Relaxed structures: NiCuAl

In NiCuAl, every Cu atom was replaced by Ag or Pt. Each began in the structure of NiCuAl, and the atoms and the lattice relaxed within its symmetry.

NiCuAl (I4mm), relaxed in PW91 (GPAW):
{"group": "I4mm", "cell": {"a": 2.951, "c": 8.405}, "sites": [["Al", "2a", 0, 0, 0.3399], ["Cu", "2a", 0, 0, 0.6661], ["Ni", "2a", 0, 0, 0.994]]}

NiAgAl (I4mm), relaxed in PBEsol (our DFT code):
{"group": "I4mm", "cell": {"a": 2.967, "c": 9.237}, "sites": [["Ag", "2a", 0, 0, 0.6663], ["Al", "2a", 0, 0, 0.3536], ["Ni", "2a", 0, 0, 0.9801]]}

NiAgAl (I4mm), relaxed in PW91 (GPAW):
{"group": "I4mm", "cell": {"a": 3.007, "c": 9.43}, "sites": [["Ag", "2a", 0, 0, 0.6665], ["Al", "2a", 0, 0, 0.3554], ["Ni", "2a", 0, 0, 0.9782]]}

NiAgAl (I4mm), relaxed in BLYP (SIESTA):
{"group": "I4mm", "cell": {"a": 3.063, "c": 9.736}, "sites": [["Ag", "2a", 0, 0, 0.6655], ["Al", "2a", 0, 0, 0.3595], ["Ni", "2a", 0, 0, 0.975]]}

NiPtAl (I4mm), relaxed in PW91 (GPAW):
{"group": "I4mm", "cell": {"a": 2.899, "c": 9.501}, "sites": [["Al", "2a", 0, 0, 0.3426], ["Ni", "2a", 0, 0, 0.9841], ["Pt", "2a", 0, 0, 0.6733]]}

NiPtAl (I4mm), relaxed in BLYP (SIESTA):
{"group": "I4mm", "cell": {"a": 2.947, "c": 9.674}, "sites": [["Al", "2a", 0, 0, 0.3423], ["Ni", "2a", 0, 0, 0.9827], ["Pt", "2a", 0, 0, 0.6749]]}

NiAgAl (I4mm), held on the lattice of NiCuAl, relaxed in PBEsol (our DFT code):
{"group": "I4mm", "cell": {"a": 2.918, "c": 8.242}, "sites": [["Ag", "2a", 0, 0, 0.6671], ["Al", "2a", 0, 0, 0.3488], ["Ni", "2a", 0, 0, 0.9841]]}

NiAgAl (I4mm), held on the lattice of NiCuAl, relaxed in PW91 (GPAW):
{"group": "I4mm", "cell": {"a": 2.951, "c": 8.404}, "sites": [["Ag", "2a", 0, 0, 0.6672], ["Al", "2a", 0, 0, 0.3499], ["Ni", "2a", 0, 0, 0.9828]]}

NiAgAl (I4mm), held on the lattice of NiCuAl, relaxed in BLYP (SIESTA):
{"group": "I4mm", "cell": {"a": 3.005, "c": 8.477}, "sites": [["Ag", "2a", 0, 0, 0.6671], ["Al", "2a", 0, 0, 0.3512], ["Ni", "2a", 0, 0, 0.9817]]}
